Relaxed structures: Co4Ni3Cu

A uniaxial stress strained Co4Ni3Cu along [010]. Positive strain is tensile. Indices refer to the conventional cell of the ordered crystal (Pmmm). On the tetragonal axes of the simpler crystal in which Ni and Cu aren't told apart, [010] is of the type <001>. The atoms and the rest of the lattice relaxed, so that the only stress is the imposed one.

Co4Ni3Cu (Pmmm), -3% uniaxial strain along [010], spin-polarized, relaxed in LDA:
{"group": "Pmmm", "cell": {"a": 3.407, "b": 3.438, "c": 6.88}, "sites": [["Co", "1b", 0.5, 0, 0], ["Co", "1d", 0.5, 0, 0.5], ["Co", "2t", 0.5, 0.5, 0.2525], ["Cu", "1e", 0, 0.5, 0], ["Ni", "1g", 0, 0.5, 0.5], ["Ni", "2q", 0, 0, 0.2545]]}

Co4Ni3Cu (Pmmm), -1.5% uniaxial strain along [010], spin-polarized, relaxed in LDA:
{"group": "Pmmm", "cell": {"a": 3.418, "b": 3.46, "c": 6.841}, "sites": [["Co", "1e", 0, 0.5, 0], ["Co", "1g", 0, 0.5, 0.5], ["Co", "2t", 0.5, 0.5, 0.2524], ["Cu", "1b", 0.5, 0, 0], ["Ni", "1d", 0.5, 0, 0.5], ["Ni", "2q", 0, 0, 0.2545]]}

Co4Ni3Cu (Pmmm), +1.5% uniaxial strain along [010], spin-polarized, relaxed in LDA:
{"group": "Pmmm", "cell": {"a": 3.382, "b": 3.565, "c": 6.77}, "sites": [["Co", "1e", 0, 0.5, 0], ["Co", "1g", 0, 0.5, 0.5], ["Co", "2t", 0.5, 0.5, 0.2522], ["Cu", "1b", 0.5, 0, 0], ["Ni", "1d", 0.5, 0, 0.5], ["Ni", "2q", 0, 0, 0.2544]]}

Co4Ni3Cu (Pmmm), +3% uniaxial strain along [010], spin-polarized, relaxed in LDA:
{"group": "Pmmm", "cell": {"a": 3.367, "b": 3.618, "c": 6.739}, "sites": [["Co", "1e", 0, 0.5, 0], ["Co", "1g", 0, 0.5, 0.5], ["Co", "2t", 0.5, 0.5, 0.2521], ["Cu", "1b", 0.5, 0, 0], ["Ni", "1d", 0.5, 0, 0.5], ["Ni", "2q", 0, 0, 0.2543]]}

Co4Ni3Cu (Pmmm), +3% uniaxial strain along [010], other dimensions held, spin-polarized, relaxed in LDA:
{"group": "Pmmm", "cell": {"a": 3.399, "b": 3.618, "c": 6.804}, "sites": [["Co", "1e", 0, 0.5, 0], ["Co", "1g", 0, 0.5, 0.5], ["Co", "2t", 0.5, 0.5, 0.2523], ["Cu", "1b", 0.5, 0, 0], ["Ni", "1d", 0.5, 0, 0.5], ["Ni", "2q", 0, 0, 0.2546]]}
